BeZn4Se5 (R3m)

BeZn4Se5 was built from BeZn4Te5 (R3m; itself made from ZnTe by substitution) by replacing Te by Se.

The geometry is from r2SCAN (our DFT code, 500 eV cutoff) under symmetry constraints. Single-point runs followed with the hybrid HSE06 (VASP).

Computing times, on virtual CPUs of a shared AMD EPYC server
Method | k-points | One run
r2SCAN (our DFT code) | 8×8×8 | 2.1 min on 2 CPUs
TASK (VASP) | 8×8×8 | not given
r2SCAN+D3(BJ)-ATM (our DFT code) | 8×8×8 | 96 s on 1 CPU
HSE06 (VASP) | 4×4×4 | not given
PBE0+SOC (our DFT code) | 4×4×4 | 6.5 min on 8 CPUs
One run is the wall time to compute the 10-atom cell from scratch, at fixed geometry with those k-points, plus any analysis of its bands, orbitals and charges, which differs between methods. Semilocal runs correct the energies, forces and stresses of HSE06 (VASP) for a coarse k-mesh, and a single run's time leaves them out.

For the thermal conductivity, force constants were fitted to randomly displaced supercells, with k-meshes of their own, for the phonons' Boltzmann equation with three-phonon, four-phonon and isotope scattering. The crystal is perfect, ordered and at its 0 K volume, and conduction and scattering by electrons are left out. With r2SCAN or PBEsol, half of about 90 measured crystals came within a fifth and nine in ten within a factor of 2, not counting the softest and most anharmonic, for which no value is given. A random alloy can conduct several times less than an ordered one, and tens of times less if its masses differ widely. A learned potential lacks long-range dipole forces, and is typically 10 to 25% from DFT. The HSE06 k-mesh is coarse, which can put its gap about 0.05 eV off.

Method | Band gap (eV) | Formation energy (eV/atom) | Volume per atom (Å³) | Mean lattice thermal conductivity at 300 K (W/(m K))
r2SCAN | 2.19 | −0.840 | 21.64 | 14.1
HSE06 | 2.76 | n/a | n/a | n/a

In r2SCAN the gap is direct; the valence edge is mainly Se p; the conduction edge is mainly Zn s and Se s.

At 0 K, r2SCAN finds no imaginary vibration at the zone centre.

The crystal is trigonal (R3m). Its primitive cell in fractional coordinates:
a, b, c = 3.938, 3.938, 16.274 Å; α, β, γ = 90°, 96.95°, 120°
Be 0.0008 0.5004 0.5012
Zn 0.5985 0.2992 0.8977
Zn 0.7951 0.8975 0.6926
Zn 0.2055 0.1028 0.3083
Zn 0.4019 0.701 0.1029
Se 0.8961 0.948 0.8441
Se 0.0928 0.5464 0.6392
Se 0.307 0.1535 0.4605
Se 0.5029 0.7515 0.2544
Se 0.6995 0.3498 0.0493